Relaxed structures: Au5Sn

Biaxial strain was applied to Au5Sn in the (10-10) plane. Positive strain is tensile. The atoms and the rest of the lattice relaxed, so that the only stress is the imposed one.

Au5Sn (R32), -0.8% biaxial strain in the (10-10) plane, relaxed in r2SCAN (VASP):
{"group": "C2", "cell": {"a": 9.029, "b": 5.108, "c": 5.644, "beta": 122.22}, "sites": [["Au", "2b", 0, 0.8291, 0.5], ["Au", "4c", 0.1632, 0.3361, 0.4986], ["Au", "4c", 0.1698, 0.5006, 0.0093], ["Sn", "2a", 0, 0.9975, 0]]}

Au5Sn (R32), -0.8% biaxial strain in the (10-10) plane, relaxed in PBEsol (VASP):
{"group": "C2", "cell": {"a": 8.928, "b": 5.051, "c": 5.59, "beta": 122.15}, "sites": [["Au", "2b", 0, 0.8287, 0.5], ["Au", "4c", 0.1629, 0.3374, 0.4992], ["Au", "4c", 0.1703, 0.4995, 0.0108], ["Sn", "2a", 0, 0.9975, 0]]}

Au5Sn (R32), -0.8% biaxial strain in the (10-10) plane, relaxed in LDA (SIESTA):
{"group": "C2", "cell": {"a": 8.836, "b": 5.006, "c": 5.538, "beta": 122.09}, "sites": [["Au", "2b", 0, 0.8296, 0.5], ["Au", "4c", 0.1633, 0.3379, 0.4995], ["Au", "4c", 0.1696, 0.4987, 0.0088], ["Sn", "2a", 0, 0.9971, 0]]}

Au5Sn (R32), +0.8% biaxial strain in the (10-10) plane, relaxed in r2SCAN (VASP):
{"group": "C2", "cell": {"a": 8.814, "b": 5.19, "c": 5.675, "beta": 121.24}, "sites": [["Au", "2b", 0, 0.8278, 0.5], ["Au", "4c", 0.165, 0.3361, 0.5014], ["Au", "4c", 0.17, 0.4989, 0.0098], ["Sn", "2a", 0, 0.0022, 0]]}

Au5Sn (R32), +0.8% biaxial strain in the (10-10) plane, relaxed in PBEsol (VASP):
{"group": "C2", "cell": {"a": 8.724, "b": 5.133, "c": 5.622, "beta": 121.19}, "sites": [["Au", "2b", 0, 0.8258, 0.5], ["Au", "4c", 0.1642, 0.3357, 0.5007], ["Au", "4c", 0.1707, 0.5003, 0.0117], ["Sn", "2a", 0, 0.0022, 0]]}

Au5Sn (R32), +0.8% biaxial strain in the (10-10) plane, relaxed in LDA (SIESTA):
{"group": "C2", "cell": {"a": 8.647, "b": 5.086, "c": 5.574, "beta": 121.21}, "sites": [["Au", "2b", 0, 0.8257, 0.5], ["Au", "4c", 0.1642, 0.3348, 0.5003], ["Au", "4c", 0.17, 0.5011, 0.0095], ["Sn", "2a", 0, 0.0026, 0]]}

Au5Sn (R32), +1.6% biaxial strain in the (10-10) plane, relaxed in r2SCAN (VASP):
{"group": "C2", "cell": {"a": 8.726, "b": 5.232, "c": 5.694, "beta": 120.81}, "sites": [["Au", "2b", 0, 0.8278, 0.5], ["Au", "4c", 0.1658, 0.3368, 0.5029], ["Au", "4c", 0.1701, 0.4975, 0.0103], ["Sn", "2a", 0, 0.0036, 0]]}

Au5Sn (R32), +1.6% biaxial strain in the (10-10) plane, relaxed in PBEsol (VASP):
{"group": "C2", "cell": {"a": 8.638, "b": 5.174, "c": 5.641, "beta": 120.75}, "sites": [["Au", "2b", 0, 0.8247, 0.5], ["Au", "4c", 0.1648, 0.3352, 0.5015], ["Au", "4c", 0.1709, 0.5003, 0.0121], ["Sn", "2a", 0, 0.0041, 0]]}

Au5Sn (R32), +1.6% biaxial strain in the (10-10) plane, relaxed in LDA (SIESTA):
{"group": "C2", "cell": {"a": 8.571, "b": 5.127, "c": 5.595, "beta": 120.81}, "sites": [["Au", "2b", 0, 0.8237, 0.5], ["Au", "4c", 0.1646, 0.3335, 0.5007], ["Au", "4c", 0.1702, 0.5021, 0.0095], ["Sn", "2a", 0, 0.0051, 0]]}

Au5Sn (R32), +1.6% biaxial strain in the (10-10) plane, other dimensions held, relaxed in r2SCAN (VASP):
{"group": "C2", "cell": {"a": 8.919, "b": 5.232, "c": 5.723, "beta": 121.3}, "sites": [["Au", "2b", 0, 0.8273, 0.5], ["Au", "4c", 0.1645, 0.3374, 0.5018], ["Au", "4c", 0.1705, 0.4981, 0.0119], ["Sn", "2a", 0, 0.0017, 0]]}

Au5Sn (R32), +1.6% biaxial strain in the (10-10) plane, other dimensions held, relaxed in PBEsol (VASP):
{"group": "C2", "cell": {"a": 8.82, "b": 5.174, "c": 5.67, "beta": 121.23}, "sites": [["Au", "2b", 0, 0.8253, 0.5], ["Au", "4c", 0.1637, 0.337, 0.501], ["Au", "4c", 0.1713, 0.4996, 0.0137], ["Sn", "2a", 0, 0.0016, 0]]}

Au5Sn (R32), +1.6% biaxial strain in the (10-10) plane, other dimensions held, relaxed in LDA (SIESTA):
{"group": "C2", "cell": {"a": 8.74, "b": 5.127, "c": 5.619, "beta": 121.23}, "sites": [["Au", "2b", 0, 0.8249, 0.5], ["Au", "4c", 0.1638, 0.3356, 0.5004], ["Au", "4c", 0.1702, 0.5008, 0.0104], ["Sn", "2a", 0, 0.0023, 0]]}
